Computed properties of YGaSi (P-62m)

This crystal was built from YGaPb (P-62m; itself made from PrPdPb by substitution) by replacing Pb by Sn, then replacing Sn by Si.

How was it computed?
The geometry is from PBEsol (GPAW, 550 eV cutoff) under symmetry constraints. Values from the machine-learned potential SevenNet-l3i5 follow a separate relaxation.

Computing times, on virtual CPUs of a shared server
Method | k-points | One run
PBEsol (GPAW) | 5×5×8 | 1.9 min on 2 CPUs
SevenNet-l3i5 | n/a | under 1 s on 1 CPU
One run is the wall time to compute the 9-atom cell from scratch, at fixed geometry with those k-points, plus any analysis of its bands, orbitals and charges, which differs between methods.

A machine-learned potential finds that this structure, once disturbed, distorts and gains at least 164 meV per atom. The density of states is a broadened average over interpolated bands, and can be 20% or more from the value at the Fermi level itself.

Where are the atoms?
Hexagonal, P-62m (No. 189), with a = 7.053 Å, c = 4.009 Å
Ga 2c (1/3, 2/3, 0), 1b (0, 0, 1/2)
Y 3g (0, 0.6207, 1/2)
Si 3f (0, 0.2862, 0)

What does the calculation predict?
Property | PBEsol | SevenNet-l3i5
Formation energy (eV/atom) | −0.540 | −0.501
Volume per atom (Å³) | 19.19 | 20.10
Bulk modulus (GPa) | n/a | 70
Density of states at E_F (states/eV per atom) | 0.28 | n/a

It has no band gap in PBEsol.

What is known of its stability?
At 0 K, SevenNet-l3i5 finds it unstable, with imaginary vibration at the zone centre (down to 50i cm⁻¹).